Crystal record: Cu3Pt2Ag4 (Fmm2)

Cu3Pt2Ag4 was derived from Pd5Ag4 (I4/mmm) by replacing Pd by Pt, then replacing 60% of the Pt by Cu in an ordered pattern.

Method
VASP relaxed the cell in r2SCAN, with PBE PAW potentials (Cu, Ag, Pt), a 500 eV cutoff, Gaussian smearing of 0.1 eV. A copy was also relaxed with PBEsol (Quantum ESPRESSO) and the machine-learned potential MACE-MPA-0.

Computing times, on virtual CPUs of a shared Intel Xeon server
Method | k-points | One run
r2SCAN (VASP) | 9×9×9 | not given
r2SCAN (GPAW) | 9×9×9 | 12 min on 8 CPUs
PBEsol (Quantum ESPRESSO) | 9×9×9 | not given
MACE-MPA-0 | n/a | under 1 s on 1 CPU
One run is the wall time to compute the 9-atom cell from scratch, at fixed geometry with those k-points, plus any analysis of its bands, orbitals and charges, which differs between methods.

The density of states is a broadened average over interpolated bands, and can be 20% or more from the value at the Fermi level itself.

Structure
{"space_group": "Fmm2 (No. 42)", "abc_angstrom": [3.896, 12.027, 11.521], "angles": [90, 90, 90], "sites": [["Pt", "4a", 0, 0, 0.996], ["Cu", "4a", 0, 0, 0.3348], ["Pt", "4a", 0, 0, 0.6695], ["Cu", "8c", 0, 0.1546, 0.4998], ["Ag", "8c", 0, 0.1676, 0.1598], ["Ag", "8c", 0, 0.3325, 0.3403]]}

Stability
At 0 K, MACE-MPA-0 finds no imaginary vibration in a supercell of 72 atoms. Its r2SCAN energy of mixing from Pt5Ag4 and Cu5Ag4 in the I4/mmm structure is −49 meV/atom.

Properties
Method | Formation energy (eV/atom) | Volume per atom (Å³) | Bulk modulus (GPa) | Density of states within 0.4 eV of E_F (states/eV per atom)
r2SCAN | 0.013 | 15.00 | n/a | 0.34
PBEsol | 0.028 | 14.56 | n/a | 0.37
MACE-MPA-0 | 0.021 | 15.58 | 115 | n/a

It has no band gap in r2SCAN.